Orthorhombic Ti6RuCu5 from first principles

The starting structure is that of TiCu (P4/nmm), with 1/6 of the Cu replaced by Ru in one ordered arrangement.

We optimised the atoms and lattice with plane-wave r2SCAN in our DFT code, keeping the symmetry. We then ran the hybrid HSE06 (our DFT code) on the result. For comparison we relaxed it with PBEsol (our DFT code) and the machine-learned potential PET-MAD-S 1.6.

Computing times, on virtual CPUs of a shared AMD EPYC server
Method | k-points | One run
r2SCAN (our DFT code) | 8×8×6 | 2 min on 2 CPUs
r2SCAN (VASP) | 8×8×6 | not given
PBEsol (our DFT code) | 8×8×6 | 2.3 min on 1 CPU
r2SCAN+rVV10 (our DFT code) | 8×8×6 | 2.4 min on 1 CPU
HSE06 (our DFT code) | 8×8×6 | 1.7 min on 16 CPUs
HISS (our DFT code) | 8×8×6 | 1.8 min on 16 CPUs
PET-MAD-S 1.6 | n/a | under 1 s on 1 CPU
One run is the wall time to compute the 12-atom cell from scratch, at fixed geometry with those k-points, plus any analysis of its bands, orbitals and charges, which differs between methods.

HSE06 tends to make a metal's bands too wide and its moments too large, so a GGA is often nearer to measurement. The density of states is a broadened average over interpolated bands, and can be 20% or more from the value at the Fermi level itself.

data_Ti6RuCu5
_symmetry_space_group_name_H-M 'Cmm2'
_symmetry_Int_Tables_number 35
_cell_length_a 4.371
_cell_length_b 13.147
_cell_length_c 5.952
_cell_angle_alpha 90
_cell_angle_beta 90
_cell_angle_gamma 90
loop_
_atom_site_label
_atom_site_fract_x
_atom_site_fract_y
_atom_site_fract_z
Ti1 0 0.1674 0.6455
Ti2 0 0.3339 0.3516
Ti3 0 0.5 0.6455
Ti4 0 0 0.3523
Cu1 0 0.1635 0.1083
Cu2 0 0.3284 0.8894
Cu3 0 0 0.8822
Ru1 0 0.5 0.1306

At 0 K, PBEsol finds no imaginary vibration at the zone centre.

Property | Method and value
Formation energy (eV/atom) | r2SCAN gives −0.165, PBEsol gives −0.160, PET-MAD-S 1.6 gives −0.160
Volume per atom (Å³) | r2SCAN gives 14.25, PBEsol gives 13.95, PET-MAD-S 1.6 gives 14.27
Bulk modulus (GPa) | PBEsol gives 151, PET-MAD-S 1.6 gives 128
Density of states within 0.4 eV of E_F (states/eV per atom) | r2SCAN gives 0.75, HSE06 gives 0.52, PBEsol gives 0.78
Shear modulus (GPa) | PBEsol gives 63, PET-MAD-S 1.6 gives 55
Debye temperature from elasticity (K) | PBEsol gives 416, PET-MAD-S 1.6 gives 388
Highest phonon at Γ (cm⁻¹) | PBEsol gives 303, PET-MAD-S 1.6 gives 281

It has no band gap in r2SCAN. It has none in HSE06 or HISS either.